Crystal record: CoNi4Cu (Cm)

CoNi4Cu was built from Co5Cu (Cm; itself made from Co by substitution) by replacing 80% of the Co by Ni in an ordered pattern.

PBE: plane-wave DFT (VASP), gave the structure
MACE-MPA-0: machine-learned potential, relaxed for itself
rSCAN: meta-GGA DFT (VASP), at the PBE geometry

Computing times, on virtual CPUs of a shared server
Method | k-points | One run
PBE (VASP) | 14×14×6 | 4.5 min on 8 CPUs
rSCAN (VASP) | 14×14×6 | 11 min on 16 CPUs
MACE-MPA-0 | n/a | under 1 s on 1 CPU
One run is the wall time to compute the 6-atom cell from scratch, at fixed geometry with those k-points, plus any analysis of its bands, orbitals and charges, which differs between methods.

The density of states is a broadened average over interpolated bands, and can be 20% or more from the value at the Fermi level itself. Bulk CoNi4Cu was computed with parallel spins. At its relaxed geometry under PBE, one antiparallel start ends about 70 meV per magnetic atom higher, and no other order was tried.

Formation energy (eV/atom): PBE gives 0.042, MACE-MPA-0 gives 0.030
Spin moment per atom (μB): PBE gives 0.68, rSCAN gives 0.75
Volume per atom (Å³): PBE gives 11.08, MACE-MPA-0 gives 11.06
Bulk modulus (GPa): MACE-MPA-0 gives 186
Density of states within 0.4 eV of E_F (states/eV per atom): PBE gives 1.35, rSCAN gives 1.16

It has no band gap in PBE, and the states at the Fermi level are mainly Ni d and Co d.

At 0 K, MACE-MPA-0 finds no imaginary vibration in a supercell of 48 atoms. In PBE it is unstable against its elements.

The crystal is monoclinic (Cm). Its primitive cell in extended XYZ format, in Å:
6
Lattice="0 -2.5007 0 -4.6234 1.2504 0.0164 1.5805 0 -5.755" pbc="T T T"
Ni 0.223 0 -1.736
Ni -0.761 -1.25 -3.697
Ni -3.263 -1.25 -4.001
Ni -1.249 -1.25 -0.142
Co -1.828 0 -5.564
Cu -2.251 0 -2.076